Relaxed structures: RuNiCu5Al

In RuNiCu5Al, every Cu atom was replaced by Ag, Pt or Au. Each began in the structure of RuNiCu5Al, and the atoms and the lattice relaxed within its symmetry.

RuNiCu5Al (Pmm2), relaxed in PBEsol (VASP):
{"group": "Pmm2", "cell": {"a": 4.149, "b": 5.164, "c": 4.414}, "sites": [["Al", "1d", 0.5, 0.5, 0.3322], ["Cu", "1c", 0.5, 0, 0.3395], ["Cu", "2g", 0, 0.2395, 0.1625], ["Cu", "2h", 0.5, 0.2399, 0.836], ["Ni", "1a", 0, 0, 0.6681], ["Ru", "1b", 0, 0.5, 0.6631]]}

RuNiCu5Al (Pmm2), relaxed in SG4 (VASP):
{"group": "Pmm2", "cell": {"a": 4.154, "b": 5.16, "c": 4.421}, "sites": [["Al", "1d", 0.5, 0.5, 0.3326], ["Cu", "1c", 0.5, 0, 0.3398], ["Cu", "2g", 0, 0.2399, 0.1623], ["Cu", "2h", 0.5, 0.2403, 0.8362], ["Ni", "1a", 0, 0, 0.6679], ["Ru", "1b", 0, 0.5, 0.6626]]}

RuNiAg5Al (Pmm2), spin-polarized, unstable to distortion according to a learned potential, relaxed in PBEsol (VASP):
{"group": "Pmm2", "cell": {"a": 4.487, "b": 5.464, "c": 4.95}, "sites": [["Ag", "1c", 0.5, 0, 0.3533], ["Ag", "2g", 0, 0.2493, 0.1516], ["Ag", "2h", 0.5, 0.2489, 0.8394], ["Al", "1d", 0.5, 0.5, 0.3683], ["Ni", "1a", 0, 0, 0.6607], ["Ru", "1b", 0, 0.5, 0.6358]]}

RuNiPt5Al (Pmm2), relaxed in PBEsol (VASP):
{"group": "Pmm2", "cell": {"a": 4.461, "b": 5.39, "c": 4.696}, "sites": [["Al", "1d", 0.5, 0.5, 0.3288], ["Ni", "1a", 0, 0, 0.6688], ["Pt", "1c", 0.5, 0, 0.3368], ["Pt", "2g", 0, 0.2485, 0.1699], ["Pt", "2h", 0.5, 0.2539, 0.8248], ["Ru", "1b", 0, 0.5, 0.676]]}

RuNiAu5Al (Pmm2), relaxed in PBEsol (VASP):
{"group": "Pmm2", "cell": {"a": 4.534, "b": 5.656, "c": 4.795}, "sites": [["Al", "1d", 0.5, 0.5, 0.3466], ["Au", "1c", 0.5, 0, 0.3359], ["Au", "2g", 0, 0.2523, 0.1677], ["Au", "2h", 0.5, 0.2525, 0.8229], ["Ni", "1a", 0, 0, 0.6741], ["Ru", "1b", 0, 0.5, 0.6622]]}

RuNiAu5Al (Pmm2), relaxed in SG4 (VASP):
{"group": "Pmm2", "cell": {"a": 4.533, "b": 5.642, "c": 4.794}, "sites": [["Al", "1d", 0.5, 0.5, 0.3459], ["Au", "1c", 0.5, 0, 0.3361], ["Au", "2g", 0, 0.2522, 0.1676], ["Au", "2h", 0.5, 0.2525, 0.8234], ["Ni", "1a", 0, 0, 0.6736], ["Ru", "1b", 0, 0.5, 0.6623]]}

RuNiAu5Al (Pmm2), held on the lattice of RuNiCu5Al, relaxed in r2SCAN (VASP):
{"group": "Pmm2", "cell": {"a": 4.164, "b": 5.161, "c": 4.446}, "sites": [["Al", "1d", 0.5, 0.5, 0.3368], ["Au", "1c", 0.5, 0, 0.3401], ["Au", "2g", 0, 0.2517, 0.169], ["Au", "2h", 0.5, 0.2524, 0.8259], ["Ni", "1a", 0, 0, 0.6727], ["Ru", "1b", 0, 0.5, 0.6607]]}

RuNiAu5Al (Pmm2), held on the lattice of RuNiCu5Al, relaxed in PBEsol (VASP):
{"group": "Pmm2", "cell": {"a": 4.149, "b": 5.164, "c": 4.414}, "sites": [["Al", "1d", 0.5, 0.5, 0.3352], ["Au", "1c", 0.5, 0, 0.3384], ["Au", "2g", 0, 0.2516, 0.1701], ["Au", "2h", 0.5, 0.2525, 0.8249], ["Ni", "1a", 0, 0, 0.6736], ["Ru", "1b", 0, 0.5, 0.6629]]}
